Relaxed structures: GaAlAsSb

Films of GaAlAsSb were cut with (010) or (100) faces. Each has the bulk's composition, and bare surfaces. Indices refer to the conventional cell of the ordered crystal (Pmm2). On the tetragonal axes of the simpler crystal in which Al and Ga aren't told apart, (010) is of the type {100} and (100) is of the type {100}. The in-plane lattice was held at the bulk's, and all atoms relaxed.

GaAlAsSb (Pmm2), relaxed in r2SCAN+D3(BJ)-ATM:
{"group": "Pmm2", "cell": {"a": 4.171, "b": 4.175, "c": 11.714}, "sites": [["Al", "1a", 0, 0, 0.519], ["Al", "1d", 0.5, 0.5, 0.7505], ["As", "1b", 0, 0.5, 0.8651], ["As", "1c", 0.5, 0, 0.6351], ["Ga", "1a", 0, 0, 0.982], ["Ga", "1d", 0.5, 0.5, 0.2493], ["Sb", "1b", 0, 0.5, 0.3831], ["Sb", "1c", 0.5, 0, 0.1159]]}

The (010) surface of GaAlAsSb (Pmm2), 10.5 Å film, relaxed in HSE06:
20
Lattice="4.1894 0 0 0 11.7756 0 0 0 21.3675" pbc="T T F"
Sb 0 7.151 6.123
As 0 1.549 6.392
Ga 2.095 8.48 6.911
Al 2.095 2.649 7.061
Al 0 5.848 8.474
Ga 0 0.335 8.559
As 2.095 4.487 8.642
Sb 2.095 10.513 8.563
As 0 1.678 10.684
Al 2.095 3.073 10.684
Sb 0 7.351 10.684
Ga 2.095 8.935 10.684
As 2.095 4.487 12.725
Ga 0 0.335 12.809
Sb 2.095 10.513 12.805
Al 0 5.848 12.893
Al 2.095 2.649 14.306
Ga 2.095 8.48 14.456
As 0 1.549 14.975
Sb 0 7.151 15.244

The (010) surface of GaAlAsSb (Pmm2), 10.5 Å film, relaxed in PBEsol:
20
Lattice="4.1804 0 0 0 11.7184 0 0 0 21.3675" pbc="T T F"
Sb 0 7.125 6.126
As 0 1.512 6.392
Ga 2.09 8.431 6.947
Al 2.09 2.612 7.084
Al 0 5.83 8.473
Ga 0 0.345 8.572
As 2.09 4.473 8.64
Sb 2.09 10.472 8.575
As 0 1.68 10.684
Al 2.09 3.07 10.684
Sb 0 7.319 10.684
Ga 2.09 8.892 10.684
As 2.09 4.473 12.727
Ga 0 0.345 12.795
Sb 2.09 10.472 12.793
Al 0 5.83 12.894
Al 2.09 2.612 14.284
Ga 2.09 8.431 14.42
As 0 1.512 14.975
Sb 0 7.125 15.241

The (010) surface of GaAlAsSb (Pmm2), 10.5 Å film, relaxed in r2SCAN:
20
Lattice="4.1863 0 0 0 11.7623 0 0 0 21.3675" pbc="T T F"
Sb 0 7.148 6.124
As 0 1.545 6.398
Ga 2.093 8.47 6.913
Al 2.093 2.646 7.053
Al 0 5.838 8.476
Ga 0 0.336 8.563
As 2.093 4.478 8.64
Sb 2.093 10.501 8.561
As 0 1.677 10.684
Al 2.093 3.069 10.684
Sb 0 7.347 10.684
Ga 2.093 8.928 10.684
As 2.093 4.478 12.728
Ga 0 0.336 12.804
Sb 2.093 10.501 12.806
Al 0 5.838 12.892
Al 2.093 2.646 14.314
Ga 2.093 8.47 14.455
As 0 1.545 14.969
Sb 0 7.148 15.243

The (010) surface of GaAlAsSb (Pmm2), 10.5 Å film, relaxed in r2SCAN+D3(BJ)-ATM:
20
Lattice="4.1705 0 0 0 11.7143 0 0 0 21.3675" pbc="T T F"
Sb 0 7.113 6.13
As 0 1.535 6.401
Ga 2.085 8.435 6.922
Al 2.085 2.636 7.058
Al 0 5.816 8.481
Ga 0 0.338 8.568
As 2.085 4.46 8.647
Sb 2.085 10.46 8.569
As 0 1.672 10.684
Al 2.085 3.057 10.684
Sb 0 7.316 10.684
Ga 2.085 8.892 10.684
As 2.085 4.46 12.721
Ga 0 0.338 12.799
Sb 2.085 10.46 12.799
Al 0 5.816 12.886
Al 2.085 2.636 14.309
Ga 2.085 8.435 14.445
As 0 1.535 14.966
Sb 0 7.113 15.237

The (100) surface of GaAlAsSb (Pmm2), 10.5 Å film, relaxed in HSE06:
20
Lattice="11.7756 0 0 0 4.1931 0 0 0 21.3608" pbc="T T F"
Sb 10.53 0 6.128
As 4.333 0 6.4
Ga 9.187 2.097 6.899
Al 3.242 2.097 7.073
Ga 0.027 0 8.486
Al 5.546 0 8.549
As 1.404 2.097 8.645
Sb 7.155 2.097 8.551
As 4.223 0 10.68
Sb 10.301 0 10.68
Al 2.82 2.097 10.68
Ga 8.724 2.097 10.68
As 1.404 2.097 12.716
Al 5.546 0 12.812
Sb 7.155 2.097 12.81
Ga 0.027 0 12.874
Al 3.242 2.097 14.288
Ga 9.187 2.097 14.462
As 4.333 0 14.96
Sb 10.53 0 15.233

The (100) surface of GaAlAsSb (Pmm2), 10.5 Å film, relaxed in PBEsol:
20
Lattice="11.7184 0 0 0 4.1837 0 0 0 21.3608" pbc="T T F"
Sb 10.484 0 6.142
As 4.328 0 6.389
Ga 9.158 2.092 6.935
Al 3.243 2.092 7.094
Ga 0.02 0 8.494
Al 5.504 0 8.554
As 1.385 2.092 8.645
Sb 7.115 2.092 8.559
As 4.189 0 10.68
Sb 10.25 0 10.68
Al 2.793 2.092 10.68
Ga 8.682 2.092 10.68
As 1.385 2.092 12.716
Al 5.504 0 12.806
Sb 7.115 2.092 12.802
Ga 0.02 0 12.867
Al 3.243 2.092 14.267
Ga 9.158 2.092 14.426
As 4.328 0 14.972
Sb 10.484 0 15.219

The (100) surface of GaAlAsSb (Pmm2), 10.5 Å film, relaxed in r2SCAN:
20
Lattice="11.7623 0 0 0 4.1909 0 0 0 21.3608" pbc="T T F"
Sb 10.524 0 6.135
As 4.32 0 6.403
Ga 9.187 2.095 6.904
Al 3.229 2.095 7.062
Ga 0.029 0 8.494
Al 5.537 0 8.549
Sb 7.152 2.095 8.547
As 1.402 2.095 8.644
As 4.217 0 10.68
Sb 10.288 0 10.68
Al 2.815 2.095 10.68
Ga 8.714 2.095 10.68
As 1.402 2.095 12.716
Al 5.537 0 12.812
Sb 7.152 2.095 12.814
Ga 0.029 0 12.867
Al 3.229 2.095 14.299
Ga 9.187 2.095 14.457
As 4.32 0 14.957
Sb 10.524 0 15.226

The (100) surface of GaAlAsSb (Pmm2), 10.5 Å film, relaxed in r2SCAN+D3(BJ)-ATM:
20
Lattice="11.7143 0 0 0 4.1746 0 0 0 21.3608" pbc="T T F"
Sb 10.489 0 6.141
As 4.304 0 6.405
Ga 9.151 2.087 6.912
Al 3.213 2.087 7.066
Ga 0.028 0 8.501
Al 5.511 0 8.552
Sb 7.122 2.087 8.553
As 1.396 2.087 8.652
As 4.199 0 10.68
Sb 10.245 0 10.68
Al 2.804 2.087 10.68
Ga 8.676 2.087 10.68
As 1.396 2.087 12.709
Al 5.511 0 12.808
Sb 7.122 2.087 12.808
Ga 0.028 0 12.86
Al 3.213 2.087 14.294
Ga 9.151 2.087 14.449
As 4.304 0 14.955
Sb 10.489 0 15.22
